Relaxed structures: Be

In pure Be, a fraction x of the Be atoms was replaced by Zr. Every composition used one cell of 6 atoms, and the atoms and the lattice relaxed.

Be (P63/mmc), relaxed in PBE (VASP):
{"group": "P6_3/mmc", "cell": {"a": 2.265, "c": 3.564}, "sites": [["Be", "2d", "1/3", "2/3", 0.75]]}

Be (P63/mmc), relaxed in PW91 (Quantum ESPRESSO):
{"group": "P6_3/mmc", "cell": {"a": 2.264, "c": 3.56}, "sites": [["Be", "2d", "1/3", "2/3", 0.75]]}

ZrBe5 (R32), unstable to distortion according to a learned potential, relaxed in PW91 (Quantum ESPRESSO):
{"group": "R32", "cell": {"a": 4.188, "c": 13.868}, "sites": [["Be", "6c", 0, 0, 0.1336], ["Be", "9d", 0, 0.323, 0], ["Zr", "3b", 0, 0, 0.5]]}

ZrBe5 (R32), unstable to distortion according to a learned potential, relaxed in r2SCAN (VASP):
{"group": "R32", "cell": {"a": 4.193, "c": 13.838}, "sites": [["Be", "6c", 0, 0, 0.3652], ["Be", "9e", 0, 0.3244, 0.5], ["Zr", "3a", 0, 0, 0]]}

Zr (P63/mmc), relaxed in PBE (VASP):
{"group": "P6_3/mmc", "cell": {"a": 3.233, "c": 5.171}, "sites": [["Zr", "2d", "1/3", "2/3", 0.75]]}
